Trigonal InFe2GaO6 from first principles

The starting structure is that of InFeO3 (P6_3/mmc), with 1/2 of the In replaced by Ga in one ordered arrangement.

How was it computed?
We optimised the atoms and lattice with plane-wave PBEsol in VASP, keeping the symmetry. We then ran PBE+U (GPAW; U = 4.0 eV on Fe 3d) on the result.

Computing times, on virtual CPUs of a shared server
Method | k-points | One run
PBEsol (VASP) | 11×11×3 | not given
PBE+U (GPAW) | 11×11×3 | 3.7 min on 6 CPUs
One run is the wall time to compute the 10-atom cell from scratch, at fixed geometry with those k-points, plus any analysis of its bands, orbitals and charges, which differs between methods.

The density of states is a broadened average over interpolated bands, and can be 20% or more from the value at the Fermi level itself. The spins were started parallel.

What does the calculation predict?
Band gap (eV): PBEsol gives 0.00, PBE+U gives 0.60
Formation energy (eV/atom): PBEsol gives −1.463
Spin moment per atom (μB): PBEsol gives 0.52, PBE+U gives 1.00
Volume per atom (Å³): PBEsol gives 10.49
Density of states at E_F (states/eV per atom): PBEsol gives 0.60

It has no band gap in PBEsol, and the states at the Fermi level are mainly Fe d.

Where are the atoms?
Trigonal, P-3m1 (No. 164), with a = 3.210 Å, c = 11.756 Å
O 2c (0, 0, 0.2588), 2d (2/3, 1/3, 0.4218), 2d (2/3, 1/3, 0.0940)
Fe 2d (2/3, 1/3, 0.2580)
Ga 1b (0, 0, 1/2)
In 1a (0, 0, 0)